Relaxed structures: Hf3TiRh2

Biaxial strain was applied to Hf3TiRh2 in the (001) plane. Positive strain is tensile. The atoms and the rest of the lattice relaxed, so that the only stress is the imposed one.

Hf3TiRh2 (P4mm), relaxed in SCAN (VASP):
{"group": "P4mm", "cell": {"a": 3.168, "c": 10.359}, "sites": [["Hf", "1a", 0, 0, 0.3078], ["Hf", "1a", 0, 0, 0.9885], ["Hf", "1b", 0.5, 0.5, 0.5027], ["Rh", "1a", 0, 0, 0.6652], ["Rh", "1b", 0.5, 0.5, 0.1456], ["Ti", "1b", 0.5, 0.5, 0.8102]]}

Hf3TiRh2 (P4mm), relaxed in HSE06 (our DFT code):
{"group": "P4mm", "cell": {"a": 3.172, "c": 10.603}, "sites": [["Hf", "1a", 0, 0, 0.3083], ["Hf", "1a", 0, 0, 0.9865], ["Hf", "1b", 0.5, 0.5, 0.5032], ["Rh", "1a", 0, 0, 0.6661], ["Rh", "1b", 0.5, 0.5, 0.1455], ["Ti", "1b", 0.5, 0.5, 0.8104]]}

Hf3TiRh2 (P4mm), -0.75% biaxial strain in the (001) plane, relaxed in r2SCAN (our DFT code):
{"group": "P4mm", "cell": {"a": 3.173, "c": 10.519}, "sites": [["Hf", "1a", 0, 0, 0.308], ["Hf", "1a", 0, 0, 0.9872], ["Hf", "1b", 0.5, 0.5, 0.5033], ["Rh", "1a", 0, 0, 0.666], ["Rh", "1b", 0.5, 0.5, 0.1455], ["Ti", "1b", 0.5, 0.5, 0.8099]]}

Hf3TiRh2 (P4mm), -0.75% biaxial strain in the (001) plane, relaxed in PBEsol (our DFT code):
{"group": "P4mm", "cell": {"a": 3.159, "c": 10.374}, "sites": [["Hf", "1a", 0, 0, 0.3079], ["Hf", "1a", 0, 0, 0.9869], ["Hf", "1b", 0.5, 0.5, 0.5034], ["Rh", "1a", 0, 0, 0.6665], ["Rh", "1b", 0.5, 0.5, 0.1453], ["Ti", "1b", 0.5, 0.5, 0.8101]]}

Hf3TiRh2 (P4mm), -0.75% biaxial strain in the (001) plane, relaxed in SCAN (VASP):
{"group": "P4mm", "cell": {"a": 3.145, "c": 10.463}, "sites": [["Hf", "1a", 0, 0, 0.3078], ["Hf", "1a", 0, 0, 0.988], ["Hf", "1b", 0.5, 0.5, 0.5032], ["Rh", "1a", 0, 0, 0.6659], ["Rh", "1b", 0.5, 0.5, 0.1449], ["Ti", "1b", 0.5, 0.5, 0.8102]]}

Hf3TiRh2 (P4mm), -0.75% biaxial strain in the (001) plane, relaxed in HSE06 (our DFT code):
{"group": "P4mm", "cell": {"a": 3.148, "c": 10.69}, "sites": [["Hf", "1a", 0, 0, 0.308], ["Hf", "1a", 0, 0, 0.9865], ["Hf", "1b", 0.5, 0.5, 0.5034], ["Rh", "1a", 0, 0, 0.6665], ["Rh", "1b", 0.5, 0.5, 0.1453], ["Ti", "1b", 0.5, 0.5, 0.8101]]}

Hf3TiRh2 (P4mm), -1.5% biaxial strain in the (001) plane, relaxed in r2SCAN (our DFT code):
{"group": "P4mm", "cell": {"a": 3.149, "c": 10.622}, "sites": [["Hf", "1a", 0, 0, 0.3079], ["Hf", "1a", 0, 0, 0.987], ["Hf", "1b", 0.5, 0.5, 0.5034], ["Rh", "1a", 0, 0, 0.6665], ["Rh", "1b", 0.5, 0.5, 0.1453], ["Ti", "1b", 0.5, 0.5, 0.8098]]}

Hf3TiRh2 (P4mm), -1.5% biaxial strain in the (001) plane, relaxed in PBEsol (our DFT code):
{"group": "P4mm", "cell": {"a": 3.135, "c": 10.477}, "sites": [["Hf", "1a", 0, 0, 0.3078], ["Hf", "1a", 0, 0, 0.9866], ["Hf", "1b", 0.5, 0.5, 0.5034], ["Rh", "1a", 0, 0, 0.667], ["Rh", "1b", 0.5, 0.5, 0.1451], ["Ti", "1b", 0.5, 0.5, 0.81]]}

Hf3TiRh2 (P4mm), -1.5% biaxial strain in the (001) plane, relaxed in SCAN (VASP):
{"group": "P4mm", "cell": {"a": 3.121, "c": 10.572}, "sites": [["Hf", "1a", 0, 0, 0.3078], ["Hf", "1a", 0, 0, 0.9879], ["Hf", "1b", 0.5, 0.5, 0.5033], ["Rh", "1a", 0, 0, 0.6657], ["Rh", "1b", 0.5, 0.5, 0.1457], ["Ti", "1b", 0.5, 0.5, 0.8096]]}

Hf3TiRh2 (P4mm), -1.5% biaxial strain in the (001) plane, relaxed in HSE06 (our DFT code):
{"group": "P4mm", "cell": {"a": 3.124, "c": 10.78}, "sites": [["Hf", "1a", 0, 0, 0.3078], ["Hf", "1a", 0, 0, 0.9865], ["Hf", "1b", 0.5, 0.5, 0.5036], ["Rh", "1a", 0, 0, 0.667], ["Rh", "1b", 0.5, 0.5, 0.1452], ["Ti", "1b", 0.5, 0.5, 0.8097]]}

Hf3TiRh2 (P4mm), -2.25% biaxial strain in the (001) plane, relaxed in r2SCAN (our DFT code):
{"group": "P4mm", "cell": {"a": 3.125, "c": 10.727}, "sites": [["Hf", "1a", 0, 0, 0.3077], ["Hf", "1a", 0, 0, 0.9868], ["Hf", "1b", 0.5, 0.5, 0.5035], ["Rh", "1a", 0, 0, 0.667], ["Rh", "1b", 0.5, 0.5, 0.1452], ["Ti", "1b", 0.5, 0.5, 0.8096]]}

Hf3TiRh2 (P4mm), -2.25% biaxial strain in the (001) plane, relaxed in PBEsol (our DFT code):
{"group": "P4mm", "cell": {"a": 3.111, "c": 10.585}, "sites": [["Hf", "1a", 0, 0, 0.3077], ["Hf", "1a", 0, 0, 0.9863], ["Hf", "1b", 0.5, 0.5, 0.5035], ["Rh", "1a", 0, 0, 0.6675], ["Rh", "1b", 0.5, 0.5, 0.1449], ["Ti", "1b", 0.5, 0.5, 0.8099]]}

Hf3TiRh2 (P4mm), -2.25% biaxial strain in the (001) plane, relaxed in SCAN (VASP):
{"group": "P4mm", "cell": {"a": 3.097, "c": 10.677}, "sites": [["Hf", "1a", 0, 0, 0.3078], ["Hf", "1a", 0, 0, 0.9879], ["Hf", "1b", 0.5, 0.5, 0.5033], ["Rh", "1a", 0, 0, 0.6656], ["Rh", "1b", 0.5, 0.5, 0.1462], ["Ti", "1b", 0.5, 0.5, 0.8091]]}

Hf3TiRh2 (P4mm), -2.25% biaxial strain in the (001) plane, relaxed in HSE06 (our DFT code):
{"group": "P4mm", "cell": {"a": 3.1, "c": 10.87}, "sites": [["Hf", "1a", 0, 0, 0.3075], ["Hf", "1a", 0, 0, 0.9865], ["Hf", "1b", 0.5, 0.5, 0.5037], ["Rh", "1a", 0, 0, 0.6674], ["Rh", "1b", 0.5, 0.5, 0.1452], ["Ti", "1b", 0.5, 0.5, 0.8095]]}

Hf3TiRh2 (P4mm), -2.25% biaxial strain in the (001) plane, other dimensions held, relaxed in r2SCAN (our DFT code):
{"group": "P4mm", "cell": {"a": 3.125, "c": 10.42}, "sites": [["Hf", "1a", 0, 0, 0.3083], ["Hf", "1a", 0, 0, 0.9865], ["Hf", "1b", 0.5, 0.5, 0.5029], ["Rh", "1a", 0, 0, 0.6664], ["Rh", "1b", 0.5, 0.5, 0.1455], ["Ti", "1b", 0.5, 0.5, 0.8103]]}

Hf3TiRh2 (P4mm), -2.25% biaxial strain in the (001) plane, other dimensions held, relaxed in PBEsol (our DFT code):
{"group": "P4mm", "cell": {"a": 3.111, "c": 10.278}, "sites": [["Hf", "1a", 0, 0, 0.3083], ["Hf", "1a", 0, 0, 0.986], ["Hf", "1b", 0.5, 0.5, 0.5029], ["Rh", "1a", 0, 0, 0.6668], ["Rh", "1b", 0.5, 0.5, 0.1453], ["Ti", "1b", 0.5, 0.5, 0.8106]]}

Hf3TiRh2 (P4mm), -2.25% biaxial strain in the (001) plane, other dimensions held, relaxed in SCAN (VASP):
{"group": "P4mm", "cell": {"a": 3.097, "c": 10.357}, "sites": [["Hf", "1a", 0, 0, 0.3085], ["Hf", "1a", 0, 0, 0.9873], ["Hf", "1b", 0.5, 0.5, 0.5024], ["Rh", "1a", 0, 0, 0.6652], ["Rh", "1b", 0.5, 0.5, 0.1461], ["Ti", "1b", 0.5, 0.5, 0.8104]]}

Hf3TiRh2 (P4mm), -2.25% biaxial strain in the (001) plane, other dimensions held, relaxed in HSE06 (our DFT code):
{"group": "P4mm", "cell": {"a": 3.1, "c": 10.606}, "sites": [["Hf", "1a", 0, 0, 0.3082], ["Hf", "1a", 0, 0, 0.986], ["Hf", "1b", 0.5, 0.5, 0.5031], ["Rh", "1a", 0, 0, 0.6669], ["Rh", "1b", 0.5, 0.5, 0.1454], ["Ti", "1b", 0.5, 0.5, 0.8103]]}
